Crystal record: MgMn3Cr4O12 (Im-3)

The starting structure is that of CaCo4Cu3O12 (Im-3), with Co replaced by Cr, Ca replaced by Mg, and Cu replaced by Mn.

VASP relaxed the atoms and the lattice in PBE+U, with PBE PAW potentials (O, Mg, Cr_pv, Mn_pv), a 520 eV cutoff, Gaussian smearing of 0.05 eV, U = 3.7 eV on Cr d, U = 3.9 eV on Mn d and 4×4×4 k-points along the computed cell's own vectors. r2SCAN was run once at that geometry, with no U, from the same starting spins. Its potential for Cr has the 3p shell in the core. The spins are collinear and spin–orbit coupling is left out, so no moment has an orbital part. An atom's moment is the part within a sphere round it, so the atoms' moments needn't add up to the cell's. In a test, such moments on V to Ni lay typically 0.2 to 0.4 μB from measured ordered moments. In a test, a search of spin orders like the one below ended with antiparallel spins for three in four known antiferromagnets, and with parallel ones for seven in eight ferromagnets.

Computing times, on virtual CPUs of a shared server
Method | k-points | Work | Runs | Total CPU time
PBE+U (VASP) | 4×4×4 | 1 cell of 20 atoms, relaxed | 5 | 2 h
r2SCAN (VASP) | 4×4×4 | 1 cell of 20 atoms, fixed geometry | 1 | 20 min
A total includes any relaxation, mostly from another method's geometry, and further runs for band edges, spin states, other properties or references, whose cells and meshes can differ.

A machine-learned potential finds that the relaxed structure, once disturbed, distorts and gains about 13 meV per atom or more. In a metal, r2SCAN tends to overstate moments. The PBE+U formation energy is against the pure elements, each relaxed by the same method but with no U on Cr or Mn. It includes the fitted corrections of Wang et al. (2021) that the Materials Project uses: −0.687 eV for each O, −1.999 eV for each Cr and −1.668 eV for each Mn. In a test on known compounds, such values lay typically 0.05 eV per atom from measured enthalpies, and over 0.18 in one case of ten. It doesn't show whether the crystal is stable against other compounds.

The crystal is cubic (Im-3). Its 20-atom cell in extended XYZ format, in Å:
20
Lattice="-3.7176 3.7176 3.7176 3.7176 -3.7176 3.7176 3.7176 3.7176 -3.7176" pbc="T T T"
O 2.412 -1.431 3.718
O 1.306 5.148 0
O 2.412 1.431 3.718
O 0 1.306 5.148
O -1.431 3.718 2.412
O 2.287 0 1.306
O 0 1.306 2.287
O 5.148 0 1.306
O 1.306 2.287 0
O 3.718 2.412 -1.431
O 1.431 3.718 2.412
O 3.718 2.412 1.431
Mg 0 0 0
Cr 1.859 1.859 1.859
Cr 1.859 -1.859 1.859
Cr 1.859 1.859 -1.859
Cr -1.859 1.859 1.859
Mn 0 3.718 0
Mn 3.718 0 0
Mn 0 0 3.718

Spin moments in μB, in the same order of atoms:
PBE+U: −0.08 −0.08 −0.08 −0.08 −0.08 −0.08 −0.08 −0.08 −0.08 −0.08 −0.08 −0.08 0.01 2.82 2.82 2.82 2.82 3.96 3.96 3.96
r2SCAN: −0.01 −0.01 −0.01 −0.01 −0.01 −0.01 −0.01 −0.01 −0.01 −0.01 −0.01 −0.01 0.01 2.70 2.70 2.70 2.70 3.84 3.84 3.84

Property | Method and value
Net spin moment of the 20-atom cell | PBE+U gives 23.00 μB, r2SCAN gives 23.00 μB
Formation energy | PBE+U gives −2.178 eV/atom
Volume | PBE+U gives 10.28 Å³ per atom

In PBE+U the state given has parallel spins, and no gap or one of under 0.1 eV. Its spins started with sizes of 4 μB on Cr and 5 μB on Mn. The crystal was first relaxed from a start with parallel spins, and two other patterns of signs were then tried at that geometry. The first state is the one given. The nearest other had antiparallel spins that don't cancel, with a net moment of 4.08 μB for this cell, and lay 36 meV per atom of Cr or Mn above it. An order that wasn't tried may lie lower. The relaxation kept the symmetry of the atoms and their starting spins. Any distortions of under 0.02 Å were then averaged out.